Relaxed structures: HfSn2PtS8

In HfSn2PtS8, every Sn atom was replaced by Ti, V, Zr or Mo. Each began in the structure of HfSn2PtS8, and the atoms and the lattice relaxed within its symmetry.

HfSn2PtS8 (C2/m), relaxed in PBEsol:
{"group": "C2/m", "cell": {"a": 12.436, "b": 7.349, "c": 6.998, "beta": 123.73}, "sites": [["Hf", "2b", 0, 0.5, 0], ["Pt", "2d", 0, 0.5, 0.5], ["S", "4i", 0.2297, 0.5, 0.7322], ["S", "4i", 0.2439, 0.5, 0.2319], ["S", "8j", 0.0023, 0.2603, 0.2679], ["Sn", "4f", 0.25, 0.25, 0.5]]}

HfTi2PtS8 (C2/m), relaxed in r2SCAN:
{"group": "C2/m", "cell": {"a": 12.096, "b": 6.969, "c": 7.076, "beta": 124.3}, "sites": [["Hf", "2b", 0, 0.5, 0], ["Pt", "2d", 0, 0.5, 0.5], ["S", "4i", 0.2418, 0.5, 0.7338], ["S", "4i", 0.248, 0, 0.7387], ["S", "8j", 0.0052, 0.2508, 0.2667], ["Ti", "4f", 0.25, 0.25, 0.5]]}

HfTi2PtS8 (C2/m), relaxed in HSE06:
{"group": "C2/m", "cell": {"a": 12.09, "b": 6.952, "c": 7.09, "beta": 124.28}, "sites": [["Hf", "2b", 0, 0.5, 0], ["Pt", "2d", 0, 0.5, 0.5], ["S", "4i", 0.2406, 0.5, 0.7306], ["S", "4i", 0.2476, 0, 0.7365], ["S", "8j", 0.0062, 0.252, 0.269], ["Ti", "4f", 0.25, 0.25, 0.5]]}

HfV2PtS8 (C2/m), spin-polarized, relaxed in r2SCAN:
{"group": "C2/m", "cell": {"a": 12.249, "b": 6.739, "c": 7.052, "beta": 124.71}, "sites": [["Hf", "2b", 0, 0.5, 0], ["Pt", "2d", 0, 0.5, 0.5], ["S", "4i", 0.2382, 0.5, 0.7484], ["S", "4i", 0.2494, 0, 0.76], ["S", "8j", 0.0112, 0.245, 0.7494], ["V", "4e", 0.25, 0.25, 0]]}

HfV2PtS8 (C2/m), spin-polarized, relaxed in HSE06:
{"group": "C2/m", "cell": {"a": 12.29, "b": 6.784, "c": 7.048, "beta": 124.79}, "sites": [["Hf", "2b", 0, 0.5, 0], ["Pt", "2d", 0, 0.5, 0.5], ["S", "4i", 0.236, 0.5, 0.7486], ["S", "4i", 0.2492, 0, 0.7629], ["S", "8j", 0.0127, 0.2478, 0.7496], ["V", "4e", 0.25, 0.25, 0]]}

HfZr2PtS8 (C2/m), relaxed in r2SCAN:
{"group": "C2/m", "cell": {"a": 12.211, "b": 7.395, "c": 7.13, "beta": 123.2}, "sites": [["Hf", "2b", 0, 0.5, 0], ["Pt", "2d", 0, 0.5, 0.5], ["S", "4i", 0.2384, 0.5, 0.74], ["S", "4i", 0.2482, 0.5, 0.2496], ["S", "8j", 0.002, 0.2641, 0.7407], ["Zr", "4f", 0.25, 0.25, 0.5]]}

HfZr2PtS8 (C2/m), relaxed in HSE06:
{"group": "C2/m", "cell": {"a": 12.204, "b": 7.387, "c": 7.133, "beta": 123.13}, "sites": [["Hf", "2b", 0, 0.5, 0], ["Pt", "2d", 0, 0.5, 0.5], ["S", "4i", 0.237, 0.5, 0.7372], ["S", "4i", 0.2483, 0.5, 0.2507], ["S", "8j", 0.0012, 0.2653, 0.7385], ["Zr", "4f", 0.25, 0.25, 0.5]]}

HfMo2PtS8 (C2/m), unstable to distortion according to a learned potential, relaxed in r2SCAN:
{"group": "C2/m", "cell": {"a": 12.205, "b": 6.673, "c": 7.11, "beta": 122.86}, "sites": [["Hf", "2b", 0, 0.5, 0], ["Mo", "4e", 0.25, 0.25, 0], ["Pt", "2d", 0, 0.5, 0.5], ["S", "4i", 0.2363, 0.5, 0.7427], ["S", "4i", 0.246, 0.5, 0.2464], ["S", "8j", 0.0137, 0.2438, 0.7518]]}

HfMo2PtS8 (C2/m), unstable to distortion according to a learned potential, relaxed in HSE06:
{"group": "C2/m", "cell": {"a": 12.261, "b": 6.61, "c": 7.128, "beta": 122.9}, "sites": [["Hf", "2b", 0, 0.5, 0], ["Mo", "4e", 0.25, 0.25, 0], ["Pt", "2d", 0, 0.5, 0.5], ["S", "4i", 0.2341, 0.5, 0.7428], ["S", "4i", 0.2452, 0.5, 0.2439], ["S", "8j", 0.0158, 0.2447, 0.7522]]}

HfV2PtS8 (C2/m), held on the lattice of HfSn2PtS8, spin-polarized, relaxed in PBEsol:
{"group": "C2/m", "cell": {"a": 12.436, "b": 7.349, "c": 6.998, "beta": 123.73}, "sites": [["Hf", "2b", 0, 0.5, 0], ["Pt", "2d", 0, 0.5, 0.5], ["S", "4i", 0.2333, 0.5, 0.7081], ["S", "4i", 0.2465, 0.5, 0.2646], ["S", "8j", 0.0183, 0.2615, 0.2822], ["V", "4f", 0.25, 0.25, 0.5]]}

HfV2PtS8 (C2/m), held on the lattice of HfSn2PtS8, spin-polarized, relaxed in r2SCAN:
{"group": "C2/m", "cell": {"a": 12.514, "b": 7.389, "c": 7.121, "beta": 123.85}, "sites": [["Hf", "2b", 0, 0.5, 0], ["Pt", "2d", 0, 0.5, 0.5], ["S", "4i", 0.2323, 0.5, 0.7085], ["S", "4i", 0.2469, 0.5, 0.2671], ["S", "8j", 0.0166, 0.265, 0.2795], ["V", "4f", 0.25, 0.25, 0.5]]}

HfV2PtS8 (C2/m), held on the lattice of HfSn2PtS8, spin-polarized, relaxed in HSE06:
{"group": "C2/m", "cell": {"a": 12.482, "b": 7.385, "c": 7.122, "beta": 123.72}, "sites": [["Hf", "2b", 0, 0.5, 0], ["Pt", "2d", 0, 0.5, 0.5], ["S", "4i", 0.2313, 0.5, 0.706], ["S", "4i", 0.2478, 0.5, 0.2705], ["S", "8j", 0.0172, 0.2665, 0.2813], ["V", "4f", 0.25, 0.25, 0.5]]}
